Crystal record: ZrTa2W (P4/mmm)

This crystal was built from ZrTi2W (P4/mmm) by replacing Ti by Ta.

How was it computed?
Our DFT code relaxed the cell in PBEsol, with our DFT code's soft PAW datasets, plane waves to 420 eV, Gaussian smearing of 0.1 eV. A copy was also relaxed with the machine-learned potential PET-OMat-S.

Computing times, on virtual CPUs of a shared AMD EPYC server
Method | k-points | One run
PBEsol (our DFT code) | 12×12×6 | 27 s on 1 CPU
r2SCAN (our DFT code) | 12×12×6 | 43 s on 1 CPU
MS-PBEl (VASP) | 12×12×6 | not given
HSE06 (our DFT code) | 10×10×5 | 29 s on 4 CPUs
HISS (our DFT code) | 10×10×5 | 38 s on 4 CPUs
PET-OMat-S | n/a | under 1 s on 1 CPU
One run is the wall time to compute the 4-atom cell from scratch, at fixed geometry with those k-points, plus any analysis of its bands, orbitals and charges, which differs between methods.

The plasma energy is the unscreened one, from the bands' slopes on the Fermi surface, which was sampled on a fine grid of its own, and not on the k-mesh. It is not the plasmon's energy, which is shifted by transitions between bands. Among metals that have been measured, Drude fits to optical data mostly come within 10% of such values for simple and noble metals. They are up to about 40% lower for transition metals and their compounds, and lower still for strongly correlated ones. The mean over directions is a root mean square. Spin-orbit coupling can matter with Ta and W: in tests on metals with 5d elements, it lowered the plasma energy by 5% typically and 17% at most. The resistivity is only the part that phonons cause in a perfect, ordered crystal, by the Boltzmann equation with harmonic phonons and no thermal expansion. In tests, half of 74 compounds measured 1.1 to 2 times r2SCAN's value, or 1.2 to 2.1 times PBEsol's, in part from their defects. A quarter measured more, carbides often several times as much, and a few about a third less than was computed. Spin-orbit coupling is left out, and can matter with Ta or W: in tests with Ta, W, Re, Ir and Pt, leaving it out put the resistivity 4 to 36% low. With a mean free path under about 3 nm a real metal's resistivity begins to saturate. That is left out, and may be why PBEsol puts titanium's and vanadium's about 25% high. Vanadium's is 60% high in r2SCAN, which makes its coupling too strong. The mean over directions is the inverse of the mean conductivity, and is near a polycrystal's value.

Where are the atoms?
The crystal is tetragonal (P4/mmm). Its primitive cell in POSCAR format:
ZrTa2W
1.0
3.2356 0 0
0 3.2356 0
0 0 6.9189
Ta Zr W
2 1 1
Direct
0.5 0.5 0.2765
0.5 0.5 0.7235
0 0 0
0 0 0.5

What does the calculation predict?
Property | Method and value
Formation energy (eV/atom) | PBEsol gives 0.043, PET-OMat-S gives 0.038
Volume per atom (Å³) | PBEsol gives 18.11, PET-OMat-S gives 18.89
Resistivity from phonons at 300 K (mean over directions), in μΩ cm | PBEsol gives 28.5
Drude plasma energy (mean over directions), in eV | PBEsol gives 6.28

It has no band gap in PBEsol, and the states at the Fermi level are mainly Ta d and Zr d. It has none in HSE06 or HISS either. r2SCAN in our DFT code disagrees on the resistivity from phonons at 300 K (mean over directions), giving 38.8 μΩ cm.

What is known of its stability?
At 0 K, PBEsol finds no imaginary vibration in a supercell of 128 atoms. In PBEsol it is unstable against its elements.